Relaxed structures: HCdOCl

In HCdOCl, every Cl atom was replaced by F or Br. Each began in the structure of HCdOCl, and the atoms and the lattice relaxed within its symmetry.

HCdOCl (P63mc), relaxed in SCAN (GPAW):
{"group": "P6_3mc", "cell": {"a": 3.681, "c": 10.184}, "sites": [["Cd", "2b", "1/3", "2/3", 0.0093], ["Cl", "2b", "1/3", "2/3", 0.3428], ["H", "2a", 0, 0, 0.1818], ["O", "2a", 0, 0, 0.0865]]}

HCdOCl (P63mc), relaxed in LDA (CP2K):
{"group": "P6_3mc", "cell": {"a": 3.648, "c": 9.839}, "sites": [["Cd", "2b", "1/3", "2/3", 0.0097], ["Cl", "2b", "1/3", "2/3", 0.3367], ["H", "2a", 0, 0, 0.1872], ["O", "2a", 0, 0, 0.0868]]}

HCdOF (P63mc), unstable to distortion according to a learned potential, relaxed in PBE (VASP) (doubtful):
{"group": "P6_3mc", "cell": {"a": 3.574, "c": 9.366}, "sites": [["Cd", "2b", "1/3", "2/3", 0.9881], ["F", "2b", "1/3", "2/3", 0.3571], ["H", "2a", 0, 0, 0.1897], ["O", "2a", 0, 0, 0.0855]]}

HCdOF (P63mc), unstable to distortion according to a learned potential, relaxed in PBEsol (GPAW):
{"group": "P6_3mc", "cell": {"a": 3.51, "c": 8.725}, "sites": [["Cd", "2b", "1/3", "2/3", 0.9881], ["F", "2b", "1/3", "2/3", 0.3473], ["H", "2a", 0, 0, 0.1985], ["O", "2a", 0, 0, 0.0864]]}

HCdOF (P63mc), unstable to distortion according to a learned potential, relaxed in LDA (CP2K) (doubtful: it relaxed to a cell whose proportions differ from the given one's by over 8%):
{"group": "P6_3mc", "cell": {"a": 3.537, "c": 8.162}, "sites": [["Cd", "2b", "1/3", "2/3", 0.9905], ["F", "2b", "1/3", "2/3", 0.3384], ["H", "2a", 0, 0, 0.2059], ["O", "2a", 0, 0, 0.0856]]}

HCdOBr (P63mc), relaxed in PBE (VASP):
{"group": "P6_3mc", "cell": {"a": 3.807, "c": 11.138}, "sites": [["Br", "2b", "1/3", "2/3", 0.3483], ["Cd", "2b", "1/3", "2/3", 0.0124], ["H", "2a", 0, 0, 0.1738], ["O", "2a", 0, 0, 0.0858]]}

HCdOBr (P63mc), relaxed in SCAN (GPAW):
{"group": "P6_3mc", "cell": {"a": 3.764, "c": 10.603}, "sites": [["Br", "2b", "1/3", "2/3", 0.342], ["Cd", "2b", "1/3", "2/3", 0.0156], ["H", "2a", 0, 0, 0.1773], ["O", "2a", 0, 0, 0.0856]]}

HCdOBr (P63mc), relaxed in LDA (CP2K):
{"group": "P6_3mc", "cell": {"a": 3.72, "c": 10.297}, "sites": [["Br", "2b", "1/3", "2/3", 0.3366], ["Cd", "2b", "1/3", "2/3", 0.0155], ["H", "2a", 0, 0, 0.1821], ["O", "2a", 0, 0, 0.0861]]}

HCdOBr (P63mc), held on the lattice of HCdOCl, relaxed in PBE (VASP):
{"group": "P6_3mc", "cell": {"a": 3.73, "c": 10.688}, "sites": [["Br", "2b", "1/3", "2/3", 0.3395], ["Cd", "2b", "1/3", "2/3", 0.013], ["H", "2a", 0, 0, 0.1798], ["O", "2a", 0, 0, 0.088]]}

HCdOBr (P63mc), held on the lattice of HCdOCl, relaxed in PBEsol (GPAW):
{"group": "P6_3mc", "cell": {"a": 3.656, "c": 10.193}, "sites": [["Br", "2b", "1/3", "2/3", 0.3342], ["Cd", "2b", "1/3", "2/3", 0.0143], ["H", "2a", 0, 0, 0.1843], ["O", "2a", 0, 0, 0.0876]]}

HCdOBr (P63mc), held on the lattice of HCdOCl, relaxed in LDA (CP2K):
{"group": "P6_3mc", "cell": {"a": 3.648, "c": 9.839}, "sites": [["Br", "2b", "1/3", "2/3", 0.3299], ["Cd", "2b", "1/3", "2/3", 0.0156], ["H", "2a", 0, 0, 0.1877], ["O", "2a", 0, 0, 0.0872]]}
